Relaxed structures: In

In pure In, one In atom in 32 was replaced by Ag or Cd. All runs used one cell of 32 atoms, in which the atoms and the lattice relaxed.

Ag substituting for In in In (Im-3m), 1 in 32, relaxed in r2SCAN:
{"group": "Fm-3m", "cell": {"a": 14.989}, "sites": [["Ag", "4a", 0, 0, 0], ["In", "4b", 0, 0, 0.5], ["In", "8c", 0.25, 0.25, 0.25], ["In", "24d", 0, 0.25, 0.25], ["In", "24e", 0, 0, 0.2546], ["In", "32f", 0.1173, 0.1173, 0.1173], ["In", "32f", 0.1272, 0.1272, 0.3728]]}

Cd substituting for In in In (Im-3m), 1 in 32, relaxed in r2SCAN:
{"group": "Fm-3m", "cell": {"a": 15.032}, "sites": [["Cd", "4a", 0, 0, 0], ["In", "4b", 0, 0, 0.5], ["In", "8c", 0.25, 0.25, 0.25], ["In", "24d", 0, 0.25, 0.25], ["In", "24e", 0, 0, 0.2501], ["In", "32f", 0.1231, 0.1231, 0.1231], ["In", "32f", 0.1256, 0.1256, 0.3744]]}
